Relaxed structures: Pt2Al3

In Pt2Al3 at 6 GPa, every Pt atom was replaced by Co, Ni, Pd or Ir. Each began in the structure of Pt2Al3, and the atoms and the lattice relaxed at 6 GPa within its symmetry.

Pt2Al3 (P63/mmc), at 6 GPa, relaxed in MS-B86bl (VASP):
{"group": "P6_3/mmc", "cell": {"a": 3.864, "c": 12.674}, "sites": [["Al", "2b", 0, 0, 0.25], ["Al", "4f", "1/3", "2/3", 0.5614], ["Pt", "4f", "1/3", "2/3", 0.1419]]}

Co2Al3 (P63/mmc), at 6 GPa, relaxed in r2SCAN (VASP):
{"group": "P6_3/mmc", "cell": {"a": 3.893, "c": 10.486}, "sites": [["Al", "2b", 0, 0, 0.25], ["Al", "4f", "1/3", "2/3", 0.5789], ["Co", "4f", "1/3", "2/3", 0.1493]]}

Co2Al3 (P63/mmc), at 6 GPa, relaxed in PBEsol (VASP):
{"group": "P6_3/mmc", "cell": {"a": 3.881, "c": 10.515}, "sites": [["Al", "2b", 0, 0, 0.25], ["Al", "4f", "1/3", "2/3", 0.5788], ["Co", "4f", "1/3", "2/3", 0.1486]]}

Co2Al3 (P63/mmc), at 6 GPa, relaxed in MS-B86bl (VASP):
{"group": "P6_3/mmc", "cell": {"a": 3.905, "c": 10.531}, "sites": [["Al", "2b", 0, 0, 0.25], ["Al", "4f", "1/3", "2/3", 0.5789], ["Co", "4f", "1/3", "2/3", 0.1492]]}

Ni2Al3 (P63/mmc), at 6 GPa, relaxed in r2SCAN (VASP):
{"group": "P6_3/mmc", "cell": {"a": 3.858, "c": 10.784}, "sites": [["Al", "2b", 0, 0, 0.25], ["Al", "4f", "1/3", "2/3", 0.5764], ["Ni", "4f", "1/3", "2/3", 0.1442]]}

Ni2Al3 (P63/mmc), at 6 GPa, relaxed in PBEsol (VASP):
{"group": "P6_3/mmc", "cell": {"a": 3.853, "c": 10.787}, "sites": [["Al", "2b", 0, 0, 0.25], ["Al", "4f", "1/3", "2/3", 0.5763], ["Ni", "4f", "1/3", "2/3", 0.1442]]}

Ni2Al3 (P63/mmc), at 6 GPa, relaxed in MS-B86bl (VASP):
{"group": "P6_3/mmc", "cell": {"a": 3.872, "c": 10.808}, "sites": [["Al", "2b", 0, 0, 0.25], ["Al", "4f", "1/3", "2/3", 0.5767], ["Ni", "4f", "1/3", "2/3", 0.1445]]}

Pd2Al3 (P63/mmc), at 6 GPa, relaxed in r2SCAN (VASP):
{"group": "P6_3/mmc", "cell": {"a": 3.817, "c": 12.841}, "sites": [["Al", "2b", 0, 0, 0.25], ["Al", "4f", "1/3", "2/3", 0.5607], ["Pd", "4f", "1/3", "2/3", 0.1426]]}

Pd2Al3 (P63/mmc), at 6 GPa, relaxed in PBEsol (VASP):
{"group": "P6_3/mmc", "cell": {"a": 3.803, "c": 12.82}, "sites": [["Al", "2b", 0, 0, 0.25], ["Al", "4f", "1/3", "2/3", 0.5607], ["Pd", "4f", "1/3", "2/3", 0.1433]]}

Pd2Al3 (P63/mmc), at 6 GPa, relaxed in MS-B86bl (VASP):
{"group": "P6_3/mmc", "cell": {"a": 3.824, "c": 12.846}, "sites": [["Al", "2b", 0, 0, 0.25], ["Al", "4f", "1/3", "2/3", 0.5612], ["Pd", "4f", "1/3", "2/3", 0.1432]]}

Ir2Al3 (P63/mmc), at 6 GPa, relaxed in r2SCAN (VASP) (doubtful):
{"group": "P6_3/mmc", "cell": {"a": 3.779, "c": 12.809}, "sites": [["Al", "2b", 0, 0, 0.25], ["Al", "4f", "1/3", "2/3", 0.5581], ["Ir", "4f", "1/3", "2/3", 0.1434]]}

Ir2Al3 (P63/mmc), at 6 GPa, relaxed in PBEsol (VASP):
{"group": "P6_3/mmc", "cell": {"a": 3.775, "c": 12.783}, "sites": [["Al", "2b", 0, 0, 0.25], ["Al", "4f", "1/3", "2/3", 0.5581], ["Ir", "4f", "1/3", "2/3", 0.1438]]}

Ir2Al3 (P63/mmc), at 6 GPa, relaxed in MS-B86bl (VASP):
{"group": "P6_3/mmc", "cell": {"a": 3.801, "c": 12.735}, "sites": [["Al", "2b", 0, 0, 0.25], ["Al", "4f", "1/3", "2/3", 0.559], ["Ir", "4f", "1/3", "2/3", 0.1442]]}
